Relaxed structures: Ru2PtNi

Films of Ru2PtNi with (110) faces were cut to different thicknesses. Each has the bulk's composition, and bare surfaces. The in-plane lattice was held at the bulk's, and all atoms relaxed.

Ru2PtNi (P4mm), relaxed in PBE (VASP):
{"group": "P4mm", "cell": {"a": 2.697, "c": 7.464}, "sites": [["Ni", "1a", 0, 0, 0.0076], ["Pt", "1b", 0.5, 0.5, 0.7576], ["Ru", "1a", 0, 0, 0.4882], ["Ru", "1b", 0.5, 0.5, 0.2465]]}

The (110) surface of Ru2PtNi (P4mm), 3.8 Å film, relaxed in PBE (VASP):
8
Lattice="7.4643 0 0 0 3.8138 0 0 0 14.9069" pbc="T T F"
Pt 1.77 0 6.46
Ni 0 1.907 6.568
Ru 5.703 0 6.665
Ru 3.724 1.907 6.689
Ru 3.724 0 8.218
Ru 5.703 1.907 8.242
Ni 0 0 8.339
Pt 1.77 1.907 8.447

The (110) surface of Ru2PtNi (P4mm), 5.7 Å film, relaxed in PBE (VASP):
12
Lattice="7.4643 0 0 0 3.8138 0 0 0 16.8138" pbc="T T F"
Pt 1.791 0 6.504
Ru 5.62 0 6.6
Ru 3.819 1.907 6.557
Ni 7.43 1.907 6.653
Ru 3.841 0 8.407
Ni 7.414 0 8.407
Pt 1.83 1.907 8.407
Ru 5.58 1.907 8.407
Ru 5.62 0 10.214
Ni 7.43 1.907 10.161
Pt 1.791 0 10.31
Ru 3.819 1.907 10.256

The (110) surface of Ru2PtNi (P4mm), 7.6 Å film, relaxed in PBE (VASP):
16
Lattice="7.4643 0 0 0 3.8138 0 0 0 18.7207" pbc="T T F"
Pt 1.776 0 6.498
Ru 5.695 0 6.624
Ru 3.791 1.907 6.568
Ni 7.418 1.907 6.648
Ru 3.814 0 8.303
Ni 7.416 0 8.445
Pt 1.824 1.907 8.408
Ru 5.587 1.907 8.369
Pt 1.824 0 10.313
Ni 7.416 1.907 10.275
Ru 5.587 0 10.352
Ru 3.814 1.907 10.418
Ni 7.418 0 12.073
Ru 5.695 1.907 12.097
Ru 3.791 0 12.152
Pt 1.776 1.907 12.223
